Relaxed structures: InGaP2

Shear strain was applied to InGaP2 between [1-100] and [11-20]. The strain is the decrease of the right angle between them, in hundredths of a radian. Only the atoms relaxed in the strained cells.

InGaP2 (P3m1), +1.8% shear strain between [1-100] and [11-20], relaxed in PBEsol (VASP):
4
Lattice="3.4704 2.0243 0 -3.4345 1.9622 0 0 0 6.5911" pbc="T T T"
P 0.036 3.968 0.941
Ga 0 0.004 3.297
P -1.133 1.998 4.031
In -1.133 1.982 6.575

InGaP2 (P3m1), +3.6% shear strain between [1-100] and [11-20], relaxed in PBEsol (VASP):
4
Lattice="3.4883 2.0554 0 -3.4166 1.9311 0 0 0 6.5911" pbc="T T T"
P 0.074 3.948 0.941
Ga -0.001 0.01 3.296
P -1.117 2.003 4.031
In -1.114 1.97 6.575

InGaP2 (P3m1), +5.4% shear strain between [1-100] and [11-20], relaxed in PBEsol (VASP):
4
Lattice="3.5063 2.0865 0 -3.3986 1.9001 0 0 0 6.5911" pbc="T T T"
P 0.111 3.929 0.941
Ga -0.002 0.015 3.296
P -1.101 2.008 4.031
In -1.095 1.958 6.575
